Crystal record: Ta2V3Cr (R-3m)

This crystal was built from Zr2V3Cr (R-3m) by replacing Zr by Ta.

We optimised the atoms and lattice with plane-wave r2SCAN in our DFT code, keeping the symmetry. We then ran RPA@r2SCAN (VASP) on the result. For comparison we relaxed it with the hybrid HSE06 (our DFT code) and PBEsol (our DFT code).

Computing times, on virtual CPUs of a shared Intel Xeon server
Method | k-points | One run
r2SCAN (our DFT code) | 9×9×9 | 81 s on 2 CPUs
r2SCAN (VASP) | 9×9×9 | not given
PBEsol (our DFT code) | 9×9×9 | 61 s on 2 CPUs
r2SCAN (our DFT code, second run) | 9×9×9 | 92 s on 1 CPU
SCAN+rVV10 (VASP) | 9×9×9 | not given
HSE12s (our DFT code) | 7×7×7 | 2 min on 4 CPUs
HSE06 (our DFT code) | 7×7×7 | 1.9 min on 4 CPUs
RPA@r2SCAN (VASP) | n/a | not given
One run is the wall time to compute the 6-atom cell from scratch, at fixed geometry with those k-points, plus any analysis of its bands, orbitals and charges, which differs between methods. The RPA's time for a cell covers about twenty starts of its program, on the primitive cell and several k-meshes, which count as one run.

The properties listed below are for a state with no moment on Cr. The RPA's numerical error is about 5 meV per atom in a crystal with a clear gap and 15 in one without, or at times three times that, so it doesn't resolve smaller differences. Its formation energies count from magnetic elements whose own energies can be 0.1 to 0.2 eV per atom off. HSE06 tends to make a metal's bands too wide and its moments too large, so a GGA is often nearer to measurement. The density of states is a broadened average over interpolated bands, and can be 20% or more from the value at the Fermi level itself.

The crystal is trigonal (R-3m). Its primitive cell in POSCAR format:
Ta2V3Cr
1.0
2.5101 1.4492 4.0146
-2.5101 1.4492 4.0146
0 -2.8984 4.0146
V Cr Ta
3 1 2
Direct
0 0 0.5
0.5 0 0
0 0.5 0
0 0 0
0.3748 0.3748 0.3748
0.6252 0.6252 0.6252

Property | Method and value
Formation energy (eV/atom) | r2SCAN gives −0.138, HSE06 gives −0.066, PBEsol gives −0.164, RPA@r2SCAN gives −0.169
Volume per atom (Å³) | r2SCAN gives 14.60, HSE06 gives 14.45, PBEsol gives 14.32
Bulk modulus (GPa) | PBEsol gives 226
Density of states at E_F (states/eV per atom) | r2SCAN gives 0.62, HSE06 gives 0.37, PBEsol gives 0.68
Shear modulus (GPa) | PBEsol gives 83
Debye temperature from elasticity (K) | PBEsol gives 379
Highest phonon at Γ (cm⁻¹) | r2SCAN gives 395, HSE06 gives 391, PBEsol gives 402

It has no band gap in r2SCAN. It has none in HSE12s or HSE06 either. The machine-learned potential MACE-MPA-0 disagrees on the shear modulus, giving 112 GPa.

At 0 K, r2SCAN finds no imaginary vibration at the zone centre.